Relaxed structures: CoNi3Cu8

Biaxial strain was applied to CoNi3Cu8 in the (110) plane. Positive strain is tensile. The atoms and the rest of the lattice relaxed, so that the only stress is the imposed one.

CoNi3Cu8 (Pm-3m), -1.2% biaxial strain in the (110) plane, spin-polarized, relaxed in PBE (VASP):
{"group": "Cmmm", "cell": {"a": 7.691, "b": 7.93, "c": 5.438}, "sites": [["Co", "2d", 0, 0, 0.5], ["Cu", "8n", 0, 0.2509, 0.2546], ["Cu", "8o", 0.249, 0.5, 0.2436], ["Ni", "2c", 0, 0.5, 0.5], ["Ni", "4e", 0.25, 0.25, 0]]}

CoNi3Cu8 (Pm-3m), -2.4% biaxial strain in the (110) plane, spin-polarized, relaxed in PBE (VASP):
{"group": "Cmmm", "cell": {"a": 7.597, "b": 8.053, "c": 5.372}, "sites": [["Co", "2d", 0, 0, 0.5], ["Cu", "8n", 0, 0.2509, 0.2591], ["Cu", "8o", 0.2491, 0.5, 0.2393], ["Ni", "2c", 0, 0.5, 0.5], ["Ni", "4e", 0.25, 0.25, 0]]}

CoNi3Cu8 (Pm-3m), -3.6% biaxial strain in the (110) plane, spin-polarized, relaxed in PBE (VASP):
{"group": "Cmmm", "cell": {"a": 7.504, "b": 8.155, "c": 5.306}, "sites": [["Co", "2d", 0, 0, 0.5], ["Cu", "8n", 0, 0.2509, 0.2624], ["Cu", "8o", 0.2491, 0.5, 0.2361], ["Ni", "2c", 0, 0.5, 0.5], ["Ni", "4e", 0.25, 0.25, 0]]}

CoNi3Cu8 (Pm-3m), -3.6% biaxial strain in the (110) plane, other dimensions held, spin-polarized, relaxed in PBE (VASP):
{"group": "Cmmm", "cell": {"a": 7.504, "b": 7.784, "c": 5.306}, "sites": [["Co", "2d", 0, 0, 0.5], ["Cu", "8n", 0, 0.2505, 0.2561], ["Cu", "8o", 0.2495, 0.5, 0.243], ["Ni", "2c", 0, 0.5, 0.5], ["Ni", "4e", 0.25, 0.25, 0]]}
